Crystal record: In3Al3P4As2 (Cm)

In3Al3P4As2 was derived from In3Ga3P4As2 (Cm; itself made from InGaP2 by substitution) by replacing Ga by Al.

How was it computed?
The geometry is from PBE (VASP, 520 eV cutoff) under symmetry constraints. Single-point runs followed with the hybrid HSE06@PBE (GPAW). Values from the machine-learned potential PET-OMAD-S follow a separate relaxation.

Computing times, on virtual CPUs of a shared server
Method | k-points | One run
PBE (VASP) | 8×8×8 | not given
HSE06@PBE (GPAW) | 5×5×5 | 79 min on 8 CPUs
PET-OMAD-S | n/a | under 1 s on 1 CPU
One run is the wall time to compute the 12-atom cell from scratch, at fixed geometry with those k-points, plus any analysis of its bands, orbitals and charges, which differs between methods.

The formation energy's elemental references include orthorhombic P.

Where are the atoms?
The crystal is monoclinic (Cm). Its primitive cell in fractional coordinates:
a, b, c = 4.105, 7.103, 10.862 Å; α, β, γ = 77.38°, 100.89°, 106.8°
P 0.826 0.3611 0.2909
P 0.5075 0.8921 0.1229
P 0.4922 0.3576 0.6267
P 0.1596 0.3564 0.9629
Al 0.666 0.006 0.3259
Al 0.3355 0.0045 0.6664
Al 0.0042 0.0022 0.0062
As 0.1726 0.8917 0.4536
As 0.841 0.8887 0.7933
In 0.3356 0.5049 0.1664
In 0.9968 0.4939 0.4996
In 0.663 0.491 0.8351

What does the calculation predict?
Band gap (eV): PBE gives 1.18, HSE06@PBE gives 1.88
Formation energy (eV/atom): PBE gives −0.385, PET-OMAD-S gives −0.342
Volume per atom (Å³): PBE gives 24.43, PET-OMAD-S gives 23.67
Bulk modulus (GPa): PET-OMAD-S gives 68

In PBE the gap is direct; the valence edge is mainly P p and As p; the conduction edge is mainly P s and In s. The tight-binding model GFN1-xTB has no result, as it failed a test of convergence.

What is known of its stability?
At 0 K, PET-OMAD-S finds no imaginary vibration in a supercell of 24 atoms.